Relaxed structures: Zn2SnO4

The amount of N in Zn2SnO4 was varied, by putting it in place of one O atom in cells of 28 and 14 atoms. In each cell the atoms and the lattice relaxed.

N substituting for O in Zn2SnO4 (Fd-3m), 6.25% N, spin-polarized, relaxed in PBE:
28
Lattice="4.3701 0 4.3701 4.3805 -0.0167 -4.3805 -0.0167 8.7816 0.0167" pbc="T T T"
Sn 4.34 4.39 -4.34
O 3.335 0.99 -3.335
Zn 3.258 7.662 -3.258
O 5.396 7.725 -3.325
N 3.164 5.593 -3.164
Sn 2.182 2.169 -2.182
O 5.536 1.152 -1.166
Zn 5.482 3.276 -1.112
O 1.133 5.542 -1.133
Zn 3.271 5.477 -1.115
O 3.194 7.643 -1.12
Zn 1.076 7.67 -1.076
O 1.024 1.024 -1.024
O 3.348 3.329 -1.04
O 5.412 5.405 -1.042
O 7.696 7.725 -1.026
Sn 4.373 0.016 -0.003
O 5.41 3.329 1.022
O 3.367 5.431 1.003
Zn 1.093 1.103 1.092
O 1.162 3.221 1.142
Zn 3.28 3.283 1.09
Zn 5.485 5.477 1.099
O 3.213 1.163 1.157
O 5.49 7.643 1.176
Sn 2.192 6.573 2.178
O 3.229 3.221 3.208
Zn 3.278 1.103 3.278

N substituting for O in Zn2SnO4 (Fd-3m), 12.5% N, spin-polarized, relaxed in PBE:
14
Lattice="-0.0359 4.4007 4.4007 4.3648 0 4.3648 4.3648 4.3648 0" pbc="T T T"
Zn 1.11 1.099 1.099
Zn 3.266 3.255 1.099
O 3.201 3.236 3.236
O 5.494 5.528 3.236
Zn 3.266 1.099 3.255
Zn 1.083 3.282 3.282
Sn 4.312 4.418 4.418
O 7.712 5.382 5.382
O 5.373 7.721 5.42
O 5.494 3.236 5.528
N 3.128 5.601 5.601
Sn 6.542 6.553 6.553
O 5.373 5.42 7.721
O 7.675 7.721 7.721
